Relaxed structures: Sr2ZrTiO6

In Sr2ZrTiO6, one Ti atom in 4 was replaced by Sc or Ni. All runs used one cell of 40 atoms, in which the atoms and the lattice relaxed.

Sc substituting for Ti in Sr2ZrTiO6 (I4/m), 1 in 4, relaxed in PBE (Quantum ESPRESSO):
{"group": "P-1", "cell": {"a": 8.126, "b": 8.132, "c": 9.933, "alpha": 114.06, "beta": 114.11, "gamma": 90.03}, "sites": [["O", "2i", 0.0115, 0.2338, 0.9639], ["O", "2i", 0.0206, 0.7469, 0.5271], ["O", "2i", 0.1051, 0.5935, 0.2586], ["O", "2i", 0.1688, 0.1545, 0.2549], ["O", "2i", 0.219, 0.9797, 0.4743], ["O", "2i", 0.2332, 0.9514, 0.9627], ["O", "2i", 0.2725, 0.5422, 0.0292], ["O", "2i", 0.2846, 0.5246, 0.5337], ["O", "2i", 0.3474, 0.3587, 0.7599], ["O", "2i", 0.3992, 0.9004, 0.741], ["O", "2i", 0.4731, 0.7493, 0.4629], ["O", "2i", 0.4852, 0.2707, 0.0253], ["Sc", "1a", 0, 0, 0], ["Sr", "2i", 0.1328, 0.1144, 0.7486], ["Sr", "2i", 0.1367, 0.618, 0.7493], ["Sr", "2i", 0.3622, 0.882, 0.2482], ["Sr", "2i", 0.3685, 0.3866, 0.2489], ["Ti", "1e", 0.5, 0.5, 0], ["Ti", "2i", 0.2511, 0.7491, 0.4995], ["Zr", "1c", 0, 0.5, 0], ["Zr", "1d", 0.5, 0, 0], ["Zr", "2i", 0.2511, 0.2507, 0.5004]]}

Ni substituting for Ti in Sr2ZrTiO6 (I4/m), 1 in 4, relaxed in PBE (Quantum ESPRESSO):
{"group": "I4/m", "cell": {"a": 8.005, "c": 16.216}, "sites": [["Ni", "2a", 0, 0, 0], ["O", "4e", 0, 0, 0.1188], ["O", "4e", 0, 0, 0.3774], ["O", "8g", 0, 0.5, 0.1283], ["O", "8h", 0.0338, 0.239, 0], ["O", "8h", 0.0345, 0.2427, 0.5], ["O", "16i", 0.0456, 0.7427, 0.2494], ["Sr", "16i", 0.2471, 0.752, 0.1238], ["Ti", "2b", 0, 0, 0.5], ["Ti", "4d", 0, 0.5, 0.25], ["Zr", "4c", 0, 0.5, 0], ["Zr", "4e", 0, 0, 0.2493]]}
